Relaxed structures: FeS2

Films of FeS2 with (001) faces were cut to different thicknesses. Each has the bulk's composition, and bare surfaces. The in-plane lattice was held at the bulk's, and all atoms relaxed.

The (001) surface of FeS2 (Pa-3), 5.3 Å film, relaxed in PBEsol (VASP) (doubtful):
12
Lattice="5.3282 0 0 0 5.3282 0 0 0 16.9207" pbc="T T F"
S 4.646 1.975 6.537
S 3.346 4.639 6.537
Fe 5.285 0.04 7.252
Fe 2.707 2.704 7.252
S 2.024 0.649 7.675
S 0.641 3.313 7.675
S 4.688 0.649 9.246
S 3.305 3.313 9.246
Fe 2.621 0.04 9.668
Fe 0.043 2.704 9.668
S 1.982 1.975 10.384
S 0.682 4.639 10.384

The (001) surface of FeS2 (Pa-3), 8.0 Å film, relaxed in PBEsol (VASP) (doubtful):
18
Lattice="5.3282 0 0 0 5.3282 0 0 0 19.5848" pbc="T T F"
S 4.658 1.991 6.533
S 3.334 4.655 6.533
Fe 5.287 0.054 7.226
Fe 2.705 2.718 7.226
S 2.033 0.656 7.693
S 0.631 3.32 7.693
S 4.693 0.638 9.166
S 3.299 3.302 9.166
Fe 2.664 0 9.792
Fe 0 2.664 9.792
S 2.029 2.026 10.419
S 0.635 4.69 10.419
S 4.697 2.009 11.892
S 3.295 4.673 11.892
Fe 2.623 2.611 12.359
Fe 0.041 5.275 12.359
S 1.994 0.673 13.052
S 0.67 3.337 13.052

The (001) surface of FeS2 (Pa-3), 10.7 Å film, relaxed in PBEsol (VASP) (doubtful):
24
Lattice="5.3282 0 0 0 5.3282 0 0 0 22.2489" pbc="T T F"
S 4.658 1.984 6.535
S 3.334 4.649 6.535
Fe 5.286 0.049 7.225
Fe 2.707 2.713 7.225
S 2.032 0.65 7.691
S 0.633 3.314 7.691
S 4.697 0.627 9.168
S 3.295 3.291 9.168
Fe 0.001 2.657 9.787
Fe 2.663 5.321 9.787
S 2.034 2.026 10.428
S 0.63 4.69 10.428
S 4.698 2.026 11.821
S 3.294 4.69 11.821
Fe 2.665 2.657 12.462
Fe 5.328 5.321 12.462
S 2.033 0.627 13.081
S 0.631 3.291 13.081
S 4.696 0.65 14.558
S 3.297 3.314 14.558
Fe 2.622 0.049 15.024
Fe 0.043 2.713 15.024
S 1.994 1.984 15.714
S 0.67 4.649 15.714
